LaNbN2Cl2 (R3m)

The starting structure is that of ZrNCl (R-3m), with Zr replaced by equal parts of La and Nb in one ordered arrangement.

The geometry is from PBE+D3(BJ) (VASP, 520 eV cutoff) under symmetry constraints. Single-point runs followed with LDA (Quantum ESPRESSO). Values from the machine-learned potential PET-OMat-S+D3(BJ) follow a separate relaxation.

Computing times, on virtual CPUs of a shared server
Method | k-points | One run
PBE+D3(BJ) (VASP) | 7×7×7 | not given
LDA (Quantum ESPRESSO) | 7×7×7 | 3.9 min on 1 CPU
PET-OMat-S+D3(BJ) | n/a | under 1 s on 1 CPU
One run is the wall time to compute the 6-atom cell from scratch, at fixed geometry with those k-points, plus any analysis of its bands, orbitals and charges, which differs between methods.

In PBE+D3(BJ), the conduction edge lies off the points of symmetry and was only roughly located, which at times puts the electron mass 10% or more off. In LDA, the valence edge lies off the points of symmetry and was only roughly located, which at times puts the hole mass 10% or more off.

The crystal is trigonal (R3m). Its primitive cell in POSCAR format:
LaNbN2Cl2
1.0
1.8847 3.2644 0
-1.8847 3.2644 0
0 -2.1763 9.1862
N Cl Nb La
2 2 1 1
Direct
0.1876 0.1876 0.5627
0.7938 0.7938 0.3814
0.3921 0.3921 0.1764
0.6215 0.6215 0.8646
0.1195 0.1195 0.3585
0.8855 0.8855 0.6564

La has 3 Cl at 2.90 and 4 N at 2.34 to 2.53 Å; Nb has 3 Cl at 2.75 and 4 N at 1.88 to 2.19 Å.

Property | Method and value
Band gap (eV) | PBE+D3(BJ) gives 1.68, LDA gives 1.64
Formation energy (eV/atom) | PBE+D3(BJ) gives −1.543, PET-OMat-S+D3(BJ) gives −1.605
Volume per atom (Å³) | PBE+D3(BJ) gives 18.84, PET-OMat-S+D3(BJ) gives 18.89
Bulk modulus (GPa) | PET-OMat-S+D3(BJ) gives 46
Harmonic-mean electron mass (m_e) | PBE+D3(BJ) gives 1.545, LDA gives 1.550
Harmonic-mean hole mass (m_e) | LDA gives 2.94

In PBE+D3(BJ) the gap is indirect; the valence edge is mainly N p and Cl p; the conduction edge is mainly Nb d and N p.

At 0 K, PET-OMat-S+D3(BJ) finds no imaginary vibration in a supercell of 24 atoms.